Tetragonal TlMgBi from first principles

TlMgBi was built from KMgBi (P4/nmm) by replacing K by Tl.

How was it computed?
VASP relaxed the cell in r2SCAN, with PBE PAW potentials (Mg, Tl_d, Bi_d), a 450 eV cutoff, Gaussian smearing of 0.1 eV. A copy was also relaxed with PBEsol (VASP), the machine-learned potential SevenNet-0 and MS2 (VASP).

Computing times, on virtual CPUs of a shared server
Method | k-points | One run
r2SCAN (VASP) | 7×7×4 | 1.9 min on 1 CPU
PBEsol (VASP) | 7×7×4 | 61 s on 1 CPU
MS2 (VASP) | 7×7×4 | 2.3 min on 1 CPU
SevenNet-0 | n/a | under 1 s on 1 CPU
One run is the wall time to compute the 6-atom cell from scratch, at fixed geometry with those k-points, plus any analysis of its bands, orbitals and charges, which differs between methods.

Spin-orbit coupling is left out of the properties listed below, though the crystal holds Bi and Tl.

Where are the atoms?
The crystal is tetragonal, P4/nmm (No. 129, origin choice 1), with a = 4.923 Å, c = 7.717 Å. Its sites are Mg 2a (0, 0, 0); Tl 2c (0, 1/2, 0.343); Bi 2c (1/2, 0, 0.221).

What does the calculation predict?
Band gap (eV): r2SCAN gives 0.20, PBEsol gives 0.00, MS2 gives 0.04
Formation energy (eV/atom): r2SCAN gives −0.213, PBEsol gives −0.166, SevenNet-0 gives −0.151, MS2 gives −0.148
Volume per atom (Å³): r2SCAN gives 31.17, PBEsol gives 29.54, SevenNet-0 gives 32.26, MS2 gives 29.31
Bulk modulus (GPa): PBEsol gives 32
Shear modulus (GPa): PBEsol gives 10
Highest TO phonon at Γ (cm⁻¹): PBEsol gives 211, SevenNet-0 gives 175

What is known of its stability?
At 0 K, PBEsol finds no imaginary vibration at the zone centre, though SevenNet-0 finds almost no stiffness against one strain.